Relaxed structures: Mn3PtNi4

In Mn3PtNi4, one Pt atom in 4 was replaced by Fe, Zn or Ag. All runs used one cell of 32 atoms, in which the atoms and the lattice relaxed.

Fe substituting for Pt in Mn3PtNi4 (Cmmm), 1 in 4, spin-polarized, relaxed in r2SCAN:
{"group": "Fmmm", "cell": {"a": 6.523, "b": 11.024, "c": 21.994}, "sites": [["Fe", "4a", 0, 0, 0], ["Mn", "8h", 0, 0.2383, 0.5], ["Mn", "8i", 0, 0, 0.1269], ["Mn", "8i", 0, 0, 0.2518], ["Mn", "8i", 0, 0, 0.3797], ["Mn", "16m", 0, 0.2468, 0.3727], ["Ni", "32p", 0.2281, 0.1249, 0.0615], ["Ni", "32p", 0.2495, 0.1211, 0.1857], ["Pt", "4b", 0, 0, 0.5], ["Pt", "8c", 0, 0.25, 0.25]]}

Fe substituting for Pt in Mn3PtNi4 (Cmmm), 1 in 4, spin-polarized, relaxed in PBEsol:
{"group": "Fmmm", "cell": {"a": 6.707, "b": 10.637, "c": 21.233}, "sites": [["Fe", "4a", 0, 0, 0], ["Mn", "8h", 0, 0.2412, 0.5], ["Mn", "8i", 0, 0, 0.1259], ["Mn", "8i", 0, 0, 0.2519], ["Mn", "8i", 0, 0, 0.3795], ["Mn", "16m", 0, 0.2475, 0.373], ["Ni", "32p", 0.2343, 0.1268, 0.0624], ["Ni", "32p", 0.2497, 0.1218, 0.1853], ["Pt", "4b", 0, 0, 0.5], ["Pt", "8c", 0, 0.25, 0.25]]}

Zn substituting for Pt in Mn3PtNi4 (Cmmm), 1 in 4, spin-polarized, relaxed in r2SCAN:
{"group": "Fmmm", "cell": {"a": 6.601, "b": 10.943, "c": 21.826}, "sites": [["Mn", "8h", 0, 0.2437, 0.5], ["Mn", "8i", 0, 0, 0.1241], ["Mn", "8i", 0, 0, 0.2511], ["Mn", "8i", 0, 0, 0.379], ["Mn", "16m", 0, 0.2479, 0.3733], ["Ni", "32p", 0.2385, 0.1262, 0.0622], ["Ni", "32p", 0.2493, 0.1209, 0.1859], ["Pt", "4b", 0, 0, 0.5], ["Pt", "8c", 0, 0.25, 0.25], ["Zn", "4a", 0, 0, 0]]}

Zn substituting for Pt in Mn3PtNi4 (Cmmm), 1 in 4, spin-polarized, relaxed in PBEsol:
{"group": "Fmmm", "cell": {"a": 6.757, "b": 10.593, "c": 21.151}, "sites": [["Mn", "8h", 0, 0.2458, 0.5], ["Mn", "8i", 0, 0, 0.1241], ["Mn", "8i", 0, 0, 0.2511], ["Mn", "8i", 0, 0, 0.3783], ["Mn", "16m", 0, 0.2483, 0.373], ["Ni", "32p", 0.2417, 0.1266, 0.0627], ["Ni", "32p", 0.2494, 0.1218, 0.1855], ["Pt", "4b", 0, 0, 0.5], ["Pt", "8c", 0, 0.25, 0.25], ["Zn", "4a", 0, 0, 0]]}

Ag substituting for Pt in Mn3PtNi4 (Cmmm), 1 in 4, spin-polarized, relaxed in r2SCAN:
{"group": "Fmmm", "cell": {"a": 6.63, "b": 10.986, "c": 21.917}, "sites": [["Ag", "4a", 0, 0, 0], ["Mn", "8h", 0, 0.2479, 0.5], ["Mn", "8i", 0, 0, 0.1238], ["Mn", "8i", 0, 0, 0.2502], ["Mn", "8i", 0, 0, 0.3773], ["Mn", "16m", 0, 0.2494, 0.1277], ["Ni", "32p", 0.2484, 0.1291, 0.4356], ["Ni", "32p", 0.2494, 0.1207, 0.3134], ["Pt", "4b", 0, 0, 0.5], ["Pt", "8c", 0, 0.25, 0.25]]}

Ag substituting for Pt in Mn3PtNi4 (Cmmm), 1 in 4, spin-polarized, relaxed in PBEsol:
{"group": "Fmmm", "cell": {"a": 6.81, "b": 10.599, "c": 21.177}, "sites": [["Ag", "4a", 0, 0, 0], ["Mn", "8h", 0, 0.2468, 0.5], ["Mn", "8i", 0, 0, 0.1246], ["Mn", "8i", 0, 0, 0.2508], ["Mn", "8i", 0, 0, 0.3775], ["Mn", "16m", 0, 0.2497, 0.3724], ["Ni", "32p", 0.2498, 0.1285, 0.0646], ["Ni", "32p", 0.2499, 0.1218, 0.1863], ["Pt", "4b", 0, 0, 0.5], ["Pt", "8c", 0, 0.25, 0.25]]}
